Computed properties of Au2CdSiS4 (Pmn21)

This crystal was modelled from Cu2ZnSiS4 (Pmn21) by replacing Cu by Au, then replacing Zn by Cd.

Method
We optimised the atoms and lattice with plane-wave r2SCAN in our DFT code, keeping the symmetry. We then ran the hybrid HSE06 (VASP) on the result. For comparison we relaxed it with PBEsol (our DFT code).

Computing times, on virtual CPUs of a shared AMD EPYC server
Method | k-points | One run
r2SCAN (our DFT code) | 4×4×4 | 2.7 min on 1 CPU
PBEsol (our DFT code) | 4×4×4 | 95 s on 1 CPU
r2SCAN+SOC (our DFT code) | 4×4×4 | 4.2 min on 4 CPUs
HSE06 (VASP) | 3×3×3 | not given
DD-PBE0+SOC (our DFT code) | 2×2×2 | 5.2 min on 4 CPUs
One run is the wall time to compute the 16-atom cell from scratch, at fixed geometry with those k-points, plus any analysis of its bands, orbitals and charges, which differs between methods. One run of DD-PBE0+SOC (our DFT code) leaves out the run for its permittivity. Semilocal runs correct the energies, forces and stresses of HSE06 (VASP) for a coarse k-mesh, and a single run's time leaves them out.

The formation energy's elemental references include the S8 molecule. The HSE06 k-mesh is coarse, which can put its gap about 0.05 eV off.

Structure
The crystal is orthorhombic (Pmn21). Its primitive cell in extended XYZ format, in Å:
16
Lattice="7.7761 0 0 0 7.1291 0 0 0 6.5383" pbc="T T T"
Si 0 2.182 0.102
Si 3.888 4.947 3.371
S 0 4.167 1.034
S 3.888 2.962 4.303
S 0 2.125 4.532
S 3.888 5.004 1.263
S 1.73 1.089 0.748
S 2.158 6.04 4.018
S 6.046 1.089 0.748
S 5.618 6.04 4.018
Au 1.544 5.266 6.135
Au 2.344 1.863 2.866
Au 6.232 5.266 6.135
Au 5.432 1.863 2.866
Cd 0 4.533 3.712
Cd 3.888 2.596 0.443

Properties
Property | Method and value
Band gap (eV) | r2SCAN gives 1.74, HSE06 gives 2.35, PBEsol gives 1.26
Formation energy (eV/atom) | r2SCAN gives −0.447, PBEsol gives −0.349
Volume per atom (Å³) | r2SCAN gives 22.65, PBEsol gives 21.41
Mean static permittivity | r2SCAN gives 11.9

In r2SCAN the gap is indirect; the valence edge is mainly S p and Au d. VdW-DF2 in the program VASP disagrees on the volume per atom, giving 25.28 Å³.

Stability
At 0 K, r2SCAN finds no imaginary vibration at the zone centre, though PBEsol finds a vibration that is very soft or unstable.